Relaxed structures: Ru2O5

One point defect at a time was put into Ru2O5: O vacancy (site 2 of 3); Ru vacancy. The perfect cell has 28 atoms. Its lattice was held, and the atoms relaxed.

Ru2O5 (C2/m), relaxed in r2SCAN+D3(BJ)-ATM:
{"group": "C2/m", "cell": {"a": 9.368, "b": 3.848, "c": 5.992, "beta": 125.97}, "sites": [["O", "2a", 0, 0, 0], ["O", "4i", 0.1357, 0, 0.5385], ["O", "4i", 0.15, 0.5, 0.8783], ["Ru", "4i", 0.0933, 0, 0.8045]]}

A neutral O vacancy (site 2 of 3) in Ru2O5 (C2/m), 28-atom cell, relaxed in r2SCAN:
27
Lattice="-3.7308 3.5693 4.9043 -3.9711 -3.4766 -4.7807 -3.844 -5.8552 4.9242" pbc="T T T"
O -4.011 -2.82 -2.144
Ru -5.867 -6.205 -0.849
Ru -3.94 -1.517 -0.839
O -1.957 -1.834 -0.516
O -5.834 -4.6 0.025
O -3.967 0.029 0.096
O -7.586 0.073 0.154
O -3.882 -2.836 0.641
O -7.722 -2.789 0.702
Ru -5.8 -3.031 0.983
Ru -7.786 -7.746 1.116
O -1.912 -1.813 2.259
O -5.763 -1.738 2.301
O -7.848 -6.414 2.407
O -5.785 -4.009 2.637
O -3.711 0.7 2.696
O -9.635 -3.979 2.777
Ru -5.748 -2.713 3.969
Ru -3.708 2.005 4.002
O -3.814 -3.005 4.324
O -7.675 -2.959 4.386
O -5.713 -1.156 4.945
O -5.74 -4.071 5.466
O -9.587 -3.857 5.675
Ru -5.68 0.416 5.873
Ru -7.655 -4.223 5.958
O -7.52 -2.894 7.247

A neutral O vacancy (site 2 of 3) in Ru2O5 (C2/m), 28-atom cell, relaxed in PBEsol:
27
Lattice="-3.7118 3.5723 4.8863 -3.9515 -3.48 -4.7633 -3.825 -5.9016 4.9359" pbc="T T T"
O -4.005 -2.823 -2.141
Ru -5.838 -6.233 -0.826
Ru -3.95 -1.528 -0.822
O -1.947 -1.853 -0.505
O -5.805 -4.613 0.025
O -3.961 0.026 0.107
O -7.533 0.068 0.164
O -3.857 -2.847 0.643
O -7.689 -2.8 0.705
Ru -5.771 -3.034 0.966
Ru -7.751 -7.795 1.14
O -5.734 -1.76 2.31
O -1.902 -1.837 2.273
O -7.824 -6.474 2.45
O -5.756 -4.023 2.62
O -3.679 0.701 2.68
O -9.587 -3.997 2.77
Ru -5.719 -2.738 3.963
Ru -3.66 1.996 4
O -3.796 -3.047 4.334
O -7.636 -3.001 4.396
O -5.685 -1.178 4.937
O -5.711 -4.099 5.465
O -9.538 -3.881 5.685
Ru -5.651 0.401 5.854
Ru -7.613 -4.269 5.965
O -7.467 -2.95 7.271

A neutral O vacancy (site 2 of 3) in Ru2O5 (C2/m), 28-atom cell, relaxed in r2SCAN+D3(BJ)-ATM:
27
Lattice="-3.727 3.5614 4.9132 -3.9674 -3.4688 -4.7898 -3.8399 -5.8058 4.9068" pbc="T T T"
O -4.008 -2.819 -2.144
Ru -5.861 -6.164 -0.872
Ru -3.951 -1.514 -0.838
O -1.955 -1.819 -0.525
O -5.828 -4.558 -0.004
O -3.977 0.026 0.103
O -7.564 0.07 0.16
O -3.874 -2.829 0.64
O -7.718 -2.782 0.701
Ru -5.794 -2.993 0.96
Ru -7.779 -7.696 1.101
O -1.91 -1.786 2.243
O -5.757 -1.706 2.283
O -7.856 -6.364 2.392
O -5.779 -3.981 2.619
O -3.706 0.694 2.705
O -9.625 -3.953 2.771
Ru -5.742 -2.687 3.948
Ru -3.689 1.999 4.011
O -3.811 -2.972 4.311
O -7.667 -2.925 4.373
O -5.708 -1.139 4.938
O -5.734 -4.043 5.452
O -9.577 -3.808 5.676
Ru -5.674 0.429 5.871
Ru -7.646 -4.181 5.952
O -7.495 -2.852 7.24

A neutral Ru vacancy in Ru2O5 (C2/m), 28-atom cell, relaxed in r2SCAN:
27
Lattice="-3.7308 3.5693 4.9043 -3.9711 -3.4766 -4.7807 -3.844 -5.8552 4.9242" pbc="T T T"
O -3.917 -3.07 -1.729
Ru -3.889 -1.47 -1.15
Ru -5.926 -6.28 -0.81
O -1.953 -1.836 -0.578
O -5.813 -1.789 -0.516
O -3.854 -0.042 -0.053
O -5.787 -4.658 0.158
O -7.727 -2.764 0.681
O -3.873 -2.734 0.784
Ru -5.74 -3.103 1.056
O -7.745 -6.425 2.339
O -1.828 -1.843 2.314
O -5.846 -1.794 2.378
O -3.802 0.719 2.635
O -5.713 -4.072 2.708
O -9.706 -4.024 2.772
Ru -5.689 -2.758 4.03
O -3.82 -2.737 4.109
Ru -3.761 2.115 4.104
O -7.671 -2.911 4.285
O -3.846 -5.781 4.772
O -5.757 -1.134 5.002
O -5.912 -4 5.522
O -9.416 -3.958 5.579
Ru -5.739 0.421 5.9
Ru -7.659 -4.202 6.013
O -7.623 -2.825 7.221

A neutral Ru vacancy in Ru2O5 (C2/m), 28-atom cell, relaxed in PBEsol:
27
Lattice="-3.7118 3.5723 4.8863 -3.9515 -3.48 -4.7633 -3.825 -5.9016 4.9359" pbc="T T T"
O -5.737 -5.333 -2.426
O -3.898 -3.11 -1.708
Ru -3.869 -1.51 -1.112
Ru -5.898 -6.286 -0.771
O -1.944 -1.856 -0.561
O -5.784 -1.81 -0.499
O -5.742 -4.676 0.174
O -7.689 -2.781 0.668
O -3.853 -2.712 0.809
Ru -5.717 -3.109 1.076
O -7.706 -6.495 2.395
O -5.848 -1.804 2.402
O -3.783 0.704 2.595
O -5.68 -4.073 2.714
O -9.662 -4.025 2.778
Ru -3.743 2.079 4.042
Ru -5.658 -2.762 4.052
O -3.8 -2.729 4.122
O -7.633 -2.971 4.326
O -3.828 -5.853 4.741
O -7.659 -5.916 4.898
O -5.745 -1.148 5.001
O -5.851 -4.023 5.496
O -9.401 -3.98 5.553
Ru -5.703 0.419 5.903
Ru -7.622 -4.281 5.96
O -7.586 -2.907 7.203

A neutral Ru vacancy in Ru2O5 (C2/m), 28-atom cell, relaxed in r2SCAN+D3(BJ)-ATM:
27
Lattice="-3.727 3.5614 4.9132 -3.9674 -3.4688 -4.7898 -3.8399 -5.8058 4.9068" pbc="T T T"
O -3.914 -3.061 -1.741
Ru -3.885 -1.462 -1.16
Ru -5.921 -6.247 -0.828
O -1.951 -1.821 -0.588
O -5.808 -1.775 -0.526
O -3.85 -0.043 -0.052
O -5.783 -4.632 0.146
O -7.72 -2.745 0.678
O -3.869 -2.716 0.776
Ru -5.734 -3.082 1.05
O -7.737 -6.359 2.317
O -1.826 -1.818 2.305
O -5.84 -1.77 2.369
O -3.798 0.713 2.646
O -5.708 -4.05 2.701
O -9.696 -4.002 2.765
Ru -5.682 -2.733 4.021
O -3.816 -2.711 4.098
Ru -3.757 2.122 4.107
O -7.664 -2.885 4.275
O -3.841 -5.714 4.744
O -5.75 -1.116 4.999
O -5.903 -3.97 5.515
O -9.409 -3.928 5.572
Ru -5.732 0.434 5.903
Ru -7.651 -4.165 6.005
O -7.615 -2.783 7.205
